Relaxed structures: LiHf2Rh4In

One point defect at a time was put into LiHf2Rh4In: Hf-on-Li antisite; Rh vacancy (next to 4 Hf, 1 In, 3 Li and 6 Rh). The perfect cell has 32 atoms. Its lattice was held, and the atoms relaxed.

LiHf2Rh4In (R-3m), relaxed in PBEsol (Quantum ESPRESSO):
{"group": "R-3m", "cell": {"a": 4.438, "c": 21.799}, "sites": [["Hf", "6c", 0, 0, 0.2473], ["In", "3a", 0, 0, 0], ["Li", "3b", 0, 0, 0.5], ["Rh", "6c", 0, 0, 0.1267], ["Rh", "6c", 0, 0, 0.3772]]}

A neutral Hf-on-Li antisite in LiHf2Rh4In (R-3m), 32-atom cell, relaxed in PBEsol (Quantum ESPRESSO):
{"group": "R-3m", "cell": {"a": 8.877, "c": 21.799}, "sites": [["Hf", "3a", 0, 0, 0], ["Hf", "6c", 0, 0, 0.2527], ["Hf", "18h", 0.0081, 0.5041, 0.2507], ["In", "3b", 0, 0, 0.5], ["In", "9d", 0, 0.5, 0.5], ["Li", "9e", 0, 0.5, 0], ["Rh", "6c", 0, 0, 0.1221], ["Rh", "6c", 0, 0, 0.3726], ["Rh", "18h", 0.0016, 0.5008, 0.8773], ["Rh", "18h", 0.002, 0.501, 0.6268]]}

A neutral Rh vacancy (next to 4 Hf, 1 In, 3 Li and 6 Rh) in LiHf2Rh4In (R-3m), 32-atom cell, relaxed in PBEsol (Quantum ESPRESSO):
{"group": "R3m", "cell": {"a": 8.877, "c": 21.799}, "sites": [["Hf", "3a", 0, 0, 0.2416], ["Hf", "3a", 0, 0, 0.7522], ["Hf", "9b", 0.0062, 0.5031, 0.7538], ["Hf", "9b", 0.1669, 0.3338, 0.5813], ["In", "3a", 0, 0, 0.0035], ["In", "9b", 0.0023, 0.5011, 0.0001], ["Li", "3a", 0, 0, 0.4996], ["Li", "9b", 0.0015, 0.5008, 0.4995], ["Rh", "3a", 0, 0, 0.3771], ["Rh", "3a", 0, 0, 0.6241], ["Rh", "3a", 0, 0, 0.8737], ["Rh", "9b", 0.0007, 0.5003, 0.1268], ["Rh", "9b", 0.0017, 0.5008, 0.3762], ["Rh", "9b", 0.1672, 0.3345, 0.9556], ["Rh", "9b", 0.1683, 0.3365, 0.2071]]}
